CoPt2Cu (P-6m2)

CoPt2Cu was modelled from CoAg2Cu (P-6m2; itself made from Ag by substitution) by replacing Ag by Pt.

PBE: plane-wave DFT (VASP), gave the structure
PET-OMat-S: machine-learned potential, relaxed for itself
r2SCAN: meta-GGA DFT (VASP), at the PBE geometry
PBEsol: plane-wave DFT (Quantum ESPRESSO), relaxed for itself

Computing times, on virtual CPUs of a shared server
Method | k-points | One run
PBE (VASP) | 16×16×4 | not given
PBEsol (Quantum ESPRESSO) | 16×16×4 | 1.7 min on 6 CPUs
r2SCAN (VASP) | 16×16×4 | not given
PET-OMat-S | n/a | under 1 s on 1 CPU
One run is the wall time to compute the 4-atom cell from scratch, at fixed geometry with those k-points, plus any analysis of its bands, orbitals and charges, which differs between methods.

The density of states is a broadened average over interpolated bands, and can be 20% or more from the value at the Fermi level itself. The Fermi velocity is from interpolated bands, which at times puts it 10 to 20% too low. Bulk CoPt2Cu was computed with parallel spins. At its relaxed geometry under PBE, the lower of two antiparallel starts ends within 15 meV per magnetic atom, so the true order is left open.

{"space_group": "P-6m2 (No. 187)", "abc_angstrom": [2.723, 2.723, 8.615], "angles": [90, 90, 120], "sites": [["Co", "1a", 0, 0, 0], ["Cu", "1d", 0.3333, 0.6667, 0.5], ["Pt", "2i", 0.6667, 0.3333, 0.2454]]}

Formation energy (eV/atom): PBE gives −0.082, PET-OMat-S gives −0.093, PBEsol gives −0.071
Spin moment per atom (μB): PBE gives 0.58, r2SCAN gives 0.63, PBEsol gives 0.59
Volume per atom (Å³): PBE gives 13.83, PET-OMat-S gives 13.78, PBEsol gives 13.23
Bulk modulus (GPa): PET-OMat-S gives 199
Density of states at E_F (states/eV per atom): PBE gives 1.03, r2SCAN gives 0.85, PBEsol gives 0.96
Mean Fermi velocity (10⁵ m/s): PBE gives 3.5, r2SCAN gives 4.4, PBEsol gives 3.8

It has no band gap in PBE, and the states at the Fermi level are mainly Co d and Pt d.

At 0 K, PET-OMat-S finds no imaginary vibration in a supercell of 64 atoms.